Relaxed structures: Al3P2As

Hydrostatic pressure was applied to Al3P2As. The atoms and the lattice relaxed at each pressure.

Al3P2As (C222), relaxed in r2SCAN (VASP):
{"group": "C222", "cell": {"a": 5.539, "b": 16.614, "c": 5.539}, "sites": [["Al", "4k", 0.25, 0.25, 0.739], ["Al", "8l", 0.2455, 0.0815, 0.2528], ["As", "4g", 0, 0.3338, 0], ["P", "2a", 0, 0, 0], ["P", "2c", 0, 0.5, 0.5], ["P", "4h", 0, 0.1653, 0.5]]}

Al3P2As (C222), at 1.5 GPa, relaxed in r2SCAN (VASP):
{"group": "C222", "cell": {"a": 5.508, "b": 16.521, "c": 5.508}, "sites": [["Al", "4k", 0.25, 0.25, 0.7389], ["Al", "8l", 0.2455, 0.0815, 0.2528], ["As", "4g", 0, 0.3337, 0], ["P", "2a", 0, 0, 0], ["P", "2c", 0, 0.5, 0.5], ["P", "4h", 0, 0.1652, 0.5]]}

Al3P2As (C222), at 1.5 GPa, relaxed in PBEsol (VASP):
{"group": "C222", "cell": {"a": 5.507, "b": 16.517, "c": 5.507}, "sites": [["Al", "4k", 0.25, 0.25, 0.738], ["Al", "8l", 0.2454, 0.0813, 0.2529], ["As", "4g", 0, 0.3337, 0], ["P", "2a", 0, 0, 0], ["P", "2c", 0, 0.5, 0.5], ["P", "4h", 0, 0.1651, 0.5]]}

Al3P2As (C222), at 3 GPa, relaxed in r2SCAN (VASP):
{"group": "C222", "cell": {"a": 5.479, "b": 16.434, "c": 5.479}, "sites": [["Al", "4k", 0.25, 0.25, 0.7388], ["Al", "8l", 0.2455, 0.0814, 0.2528], ["As", "4g", 0, 0.3337, 0], ["P", "2a", 0, 0, 0], ["P", "2c", 0, 0.5, 0.5], ["P", "4h", 0, 0.1652, 0.5]]}

Al3P2As (C222), at 3 GPa, relaxed in PBEsol (VASP):
{"group": "C222", "cell": {"a": 5.477, "b": 16.426, "c": 5.477}, "sites": [["Al", "4k", 0.25, 0.25, 0.7379], ["Al", "8l", 0.2454, 0.0813, 0.2528], ["As", "4g", 0, 0.3336, 0], ["P", "2a", 0, 0, 0], ["P", "2c", 0, 0.5, 0.5], ["P", "4h", 0, 0.165, 0.5]]}

Al3P2As (C222), at 4.5 GPa, relaxed in r2SCAN (VASP):
{"group": "C222", "cell": {"a": 5.452, "b": 16.353, "c": 5.452}, "sites": [["Al", "4k", 0.25, 0.25, 0.7387], ["Al", "8l", 0.2455, 0.0814, 0.2528], ["As", "4g", 0, 0.3337, 0], ["P", "2a", 0, 0, 0], ["P", "2c", 0, 0.5, 0.5], ["P", "4h", 0, 0.1652, 0.5]]}

Al3P2As (C222), at 4.5 GPa, relaxed in PBEsol (VASP):
{"group": "C222", "cell": {"a": 5.449, "b": 16.342, "c": 5.449}, "sites": [["Al", "4k", 0.25, 0.25, 0.7377], ["Al", "8l", 0.2454, 0.0813, 0.2528], ["As", "4g", 0, 0.3336, 0], ["P", "2a", 0, 0, 0], ["P", "2c", 0, 0.5, 0.5], ["P", "4h", 0, 0.165, 0.5]]}
